Relaxed structures: InSb

A uniaxial stress strained InSb along [110]. Positive strain is tensile. The atoms and the rest of the lattice relaxed, so that the only stress is the imposed one.

InSb (F-43m), relaxed in HISS (our DFT code):
{"group": "F-43m", "cell": {"a": 6.502}, "sites": [["In", "4a", 0, 0, 0], ["Sb", "4d", 0.25, 0.25, 0.75]]}

InSb (F-43m), -2% uniaxial strain along [110], relaxed in r2SCAN (our DFT code):
{"group": "Imm2", "cell": {"a": 4.543, "b": 4.64, "c": 6.624}, "sites": [["In", "2a", 0, 0, 0.9982], ["Sb", "2b", 0, 0.5, 0.7518]]}

InSb (F-43m), -2% uniaxial strain along [110], relaxed in PBEsol (our DFT code):
{"group": "Imm2", "cell": {"a": 4.518, "b": 4.614, "c": 6.588}, "sites": [["In", "2a", 0, 0, 0.9982], ["Sb", "2b", 0, 0.5, 0.7518]]}

InSb (F-43m), -2% uniaxial strain along [110], relaxed in LDA (VASP):
{"group": "Imm2", "cell": {"a": 4.477, "b": 4.573, "c": 6.527}, "sites": [["In", "2a", 0, 0, 0.9981], ["Sb", "2b", 0, 0.5, 0.7519]]}

InSb (F-43m), -2% uniaxial strain along [110], relaxed in LAK (VASP):
{"group": "Imm2", "cell": {"a": 4.645, "b": 4.741, "c": 6.762}, "sites": [["In", "2a", 0, 0, 0.9984], ["Sb", "2b", 0, 0.5, 0.7516]]}

InSb (F-43m), -2% uniaxial strain along [110], relaxed in HISS (our DFT code):
{"group": "Imm2", "cell": {"a": 4.505, "b": 4.598, "c": 6.565}, "sites": [["In", "2a", 0, 0, 0.9983], ["Sb", "2b", 0, 0.5, 0.7517]]}

InSb (F-43m), -1% uniaxial strain along [110], relaxed in r2SCAN (our DFT code):
{"group": "Imm2", "cell": {"a": 4.589, "b": 4.638, "c": 6.59}, "sites": [["In", "2a", 0, 0, 0.9991], ["Sb", "2b", 0, 0.5, 0.7509]]}

InSb (F-43m), -1% uniaxial strain along [110], relaxed in PBEsol (our DFT code):
{"group": "Imm2", "cell": {"a": 4.564, "b": 4.612, "c": 6.554}, "sites": [["In", "2a", 0, 0, 0.001], ["Sb", "2b", 0, 0.5, 0.249]]}

InSb (F-43m), -1% uniaxial strain along [110], relaxed in LDA (VASP):
{"group": "Imm2", "cell": {"a": 4.523, "b": 4.571, "c": 6.494}, "sites": [["In", "2a", 0, 0, 0.001], ["Sb", "2b", 0, 0.5, 0.249]]}

InSb (F-43m), -1% uniaxial strain along [110], relaxed in LAK (VASP):
{"group": "Imm2", "cell": {"a": 4.692, "b": 4.74, "c": 6.735}, "sites": [["In", "2a", 0, 0, 0.9992], ["Sb", "2b", 0, 0.5, 0.7508]]}

InSb (F-43m), -1% uniaxial strain along [110], relaxed in HISS (our DFT code):
{"group": "Imm2", "cell": {"a": 4.551, "b": 4.597, "c": 6.534}, "sites": [["In", "2a", 0, 0, 0.9992], ["Sb", "2b", 0, 0.5, 0.7508]]}

InSb (F-43m), -1% uniaxial strain along [110], relaxed in HSE06 (our DFT code) (doubtful: the k-mesh, or the interpolation on it, may be too coarse):
{"group": "Imm2", "cell": {"a": 4.581, "b": 4.626, "c": 6.577}, "sites": [["In", "2a", 0, 0, 0.0007], ["Sb", "2b", 0, 0.5, 0.2493]]}

InSb (F-43m), +1% uniaxial strain along [110], relaxed in r2SCAN (our DFT code):
{"group": "Imm2", "cell": {"a": 4.635, "b": 4.682, "c": 6.522}, "sites": [["In", "2a", 0, 0, 0.9992], ["Sb", "2b", 0, 0.5, 0.7508]]}

InSb (F-43m), +1% uniaxial strain along [110], relaxed in PBEsol (our DFT code):
{"group": "Imm2", "cell": {"a": 4.61, "b": 4.656, "c": 6.483}, "sites": [["In", "2a", 0, 0, 0.0009], ["Sb", "2b", 0, 0.5, 0.2491]]}

InSb (F-43m), +1% uniaxial strain along [110], relaxed in LDA (VASP):
{"group": "Imm2", "cell": {"a": 4.567, "b": 4.614, "c": 6.423}, "sites": [["In", "2a", 0, 0, 0.9991], ["Sb", "2b", 0, 0.5, 0.7509]]}

InSb (F-43m), +1% uniaxial strain along [110], relaxed in HISS (our DFT code):
{"group": "Imm2", "cell": {"a": 4.599, "b": 4.643, "c": 6.467}, "sites": [["In", "2a", 0, 0, 0.0008], ["Sb", "2b", 0, 0.5, 0.2492]]}

InSb (F-43m), +1% uniaxial strain along [110], relaxed in HSE06 (our DFT code) (doubtful: the k-mesh, or the interpolation on it, may be too coarse):
{"group": "Imm2", "cell": {"a": 4.623, "b": 4.673, "c": 6.506}, "sites": [["In", "2a", 0, 0, 0.9992], ["Sb", "2b", 0, 0.5, 0.7508]]}

InSb (F-43m), +2% uniaxial strain along [110], relaxed in r2SCAN (our DFT code):
{"group": "Imm2", "cell": {"a": 4.635, "b": 4.729, "c": 6.486}, "sites": [["In", "2a", 0, 0, 0.9984], ["Sb", "2b", 0, 0.5, 0.7516]]}

InSb (F-43m), +2% uniaxial strain along [110], relaxed in PBEsol (our DFT code):
{"group": "Imm2", "cell": {"a": 4.61, "b": 4.702, "c": 6.446}, "sites": [["In", "2a", 0, 0, 0.9983], ["Sb", "2b", 0, 0.5, 0.7517]]}

InSb (F-43m), +2% uniaxial strain along [110], relaxed in LDA (VASP):
{"group": "Imm2", "cell": {"a": 4.567, "b": 4.66, "c": 6.386}, "sites": [["In", "2a", 0, 0, 0.9983], ["Sb", "2b", 0, 0.5, 0.7517]]}

InSb (F-43m), +2% uniaxial strain along [110], relaxed in LAK (VASP):
{"group": "Imm2", "cell": {"a": 4.74, "b": 4.834, "c": 6.627}, "sites": [["In", "2a", 0, 0, 0.9986], ["Sb", "2b", 0, 0.5, 0.7514]]}

InSb (F-43m), +2% uniaxial strain along [110], relaxed in HISS (our DFT code):
{"group": "Imm2", "cell": {"a": 4.594, "b": 4.689, "c": 6.434}, "sites": [["In", "2a", 0, 0, 0.9983], ["Sb", "2b", 0, 0.5, 0.7517]]}

InSb (F-43m), +2% uniaxial strain along [110], relaxed in HSE06 (our DFT code) (doubtful: the k-mesh, or the interpolation on it, may be too coarse):
{"group": "Imm2", "cell": {"a": 4.615, "b": 4.72, "c": 6.478}, "sites": [["In", "2a", 0, 0, 0.9983], ["Sb", "2b", 0, 0.5, 0.7517]]}

InSb (F-43m), +2% uniaxial strain along [110], other dimensions held, relaxed in r2SCAN (our DFT code):
{"group": "Imm2", "cell": {"a": 4.636, "b": 4.729, "c": 6.556}, "sites": [["In", "2a", 0, 0, 0.9984], ["Sb", "2b", 0, 0.5, 0.7516]]}

InSb (F-43m), +2% uniaxial strain along [110], other dimensions held, relaxed in PBEsol (our DFT code):
{"group": "Imm2", "cell": {"a": 4.61, "b": 4.702, "c": 6.519}, "sites": [["In", "2a", 0, 0, 0.0017], ["Sb", "2b", 0, 0.5, 0.2483]]}

InSb (F-43m), +2% uniaxial strain along [110], other dimensions held, relaxed in HISS (our DFT code):
{"group": "Imm2", "cell": {"a": 4.597, "b": 4.689, "c": 6.501}, "sites": [["In", "2a", 0, 0, 0.9985], ["Sb", "2b", 0, 0.5, 0.7515]]}

InSb (F-43m), +2% uniaxial strain along [110], other dimensions held, relaxed in HSE06 (our DFT code):
{"group": "Imm2", "cell": {"a": 4.627, "b": 4.72, "c": 6.544}, "sites": [["In", "2a", 0, 0, 0.0012], ["Sb", "2b", 0, 0.5, 0.2488]]}
